Relaxed structures: Na3Sb

Hydrostatic pressure was applied to Na3Sb. The atoms and the lattice relaxed at each pressure.

Na3Sb (Pmm2), unstable to distortion according to a learned potential, relaxed in LDA (CP2K):
{"group": "Pmm2", "cell": {"a": 3.39, "b": 5.333, "c": 5.928}, "sites": [["Na", "1b", 0, 0.5, 0.3045], ["Na", "1c", 0.5, 0, 0.5125], ["Na", "1d", 0.5, 0.5, 0.8497], ["Sb", "1a", 0, 0, 0.0133]]}

Na3Sb (Pmm2), at 1 GPa, relaxed in r2SCAN (VASP):
{"group": "Pmm2", "cell": {"a": 3.386, "b": 5.352, "c": 5.944}, "sites": [["Na", "1b", 0, 0.5, 0.3031], ["Na", "1c", 0.5, 0, 0.5175], ["Na", "1d", 0.5, 0.5, 0.8463], ["Sb", "1a", 0, 0, 0.0131]]}

Na3Sb (Pmm2), at 1 GPa, relaxed in PBEsol (VASP):
{"group": "Pmm2", "cell": {"a": 3.359, "b": 5.351, "c": 5.884}, "sites": [["Na", "1b", 0, 0.5, 0.3092], ["Na", "1c", 0.5, 0, 0.5136], ["Na", "1d", 0.5, 0.5, 0.8461], ["Sb", "1a", 0, 0, 0.0111]]}

Na3Sb (Pmm2), at 1 GPa, relaxed in LAK (VASP):
{"group": "Pmm2", "cell": {"a": 3.397, "b": 5.315, "c": 6.004}, "sites": [["Na", "1b", 0, 0.5, 0.3009], ["Na", "1c", 0.5, 0, 0.5179], ["Na", "1d", 0.5, 0.5, 0.8476], ["Sb", "1a", 0, 0, 0.0136]]}

Na3Sb (Pmm2), at 1 GPa, relaxed in LDA (CP2K):
{"group": "Pmm2", "cell": {"a": 3.333, "b": 5.264, "c": 5.839}, "sites": [["Na", "1b", 0, 0.5, 0.3047], ["Na", "1c", 0.5, 0, 0.5178], ["Na", "1d", 0.5, 0.5, 0.8448], ["Sb", "1a", 0, 0, 0.0127]]}

Na3Sb (Pmm2), at 2 GPa, relaxed in r2SCAN (VASP):
{"group": "Pmm2", "cell": {"a": 3.339, "b": 5.286, "c": 5.867}, "sites": [["Na", "1b", 0, 0.5, 0.304], ["Na", "1c", 0.5, 0, 0.5186], ["Na", "1d", 0.5, 0.5, 0.8443], ["Sb", "1a", 0, 0, 0.0131]]}

Na3Sb (Pmm2), at 2 GPa, relaxed in PBEsol (VASP):
{"group": "Pmm2", "cell": {"a": 3.317, "b": 5.294, "c": 5.793}, "sites": [["Na", "1b", 0, 0.5, 0.3117], ["Na", "1c", 0.5, 0, 0.513], ["Na", "1d", 0.5, 0.5, 0.8453], ["Sb", "1a", 0, 0, 0.0101]]}

Na3Sb (Pmm2), at 2 GPa, relaxed in LAK (VASP):
{"group": "Pmm2", "cell": {"a": 3.349, "b": 5.287, "c": 5.885}, "sites": [["Na", "1b", 0, 0.5, 0.3047], ["Na", "1c", 0.5, 0, 0.5191], ["Na", "1d", 0.5, 0.5, 0.844], ["Sb", "1a", 0, 0, 0.0122]]}

Na3Sb (Pmm2), at 2 GPa, relaxed in LDA (CP2K):
{"group": "Pmm2", "cell": {"a": 3.289, "b": 5.204, "c": 5.75}, "sites": [["Na", "1b", 0, 0.5, 0.3056], ["Na", "1c", 0.5, 0, 0.5176], ["Na", "1d", 0.5, 0.5, 0.8441], ["Sb", "1a", 0, 0, 0.0127]]}

Na3Sb (Pmm2), at 4 GPa, relaxed in r2SCAN (VASP) (doubtful):
{"group": "Pmm2", "cell": {"a": 3.278, "b": 5.196, "c": 5.711}, "sites": [["Na", "1b", 0, 0.5, 0.3084], ["Na", "1c", 0.5, 0, 0.5161], ["Na", "1d", 0.5, 0.5, 0.8445], ["Sb", "1a", 0, 0, 0.011]]}

Na3Sb (Pmm2), at 4 GPa, relaxed in PBEsol (VASP):
{"group": "Pmm2", "cell": {"a": 3.254, "b": 5.203, "c": 5.642}, "sites": [["Na", "1b", 0, 0.5, 0.3166], ["Na", "1c", 0.5, 0, 0.5109], ["Na", "1d", 0.5, 0.5, 0.8444], ["Sb", "1a", 0, 0, 0.008]]}

Na3Sb (Pmm2), at 4 GPa, relaxed in LAK (VASP):
{"group": "Pmm2", "cell": {"a": 3.314, "b": 5.181, "c": 5.683}, "sites": [["Na", "1b", 0, 0.5, 0.3137], ["Na", "1c", 0.5, 0, 0.5094], ["Na", "1d", 0.5, 0.5, 0.8485], ["Sb", "1a", 0, 0, 0.0084]]}

Na3Sb (Pmm2), at 4 GPa, relaxed in LDA (CP2K):
{"group": "Pmm2", "cell": {"a": 3.227, "b": 5.114, "c": 5.565}, "sites": [["Na", "1b", 0, 0.5, 0.3146], ["Na", "1c", 0.5, 0, 0.5115], ["Na", "1d", 0.5, 0.5, 0.8445], ["Sb", "1a", 0, 0, 0.0095]]}
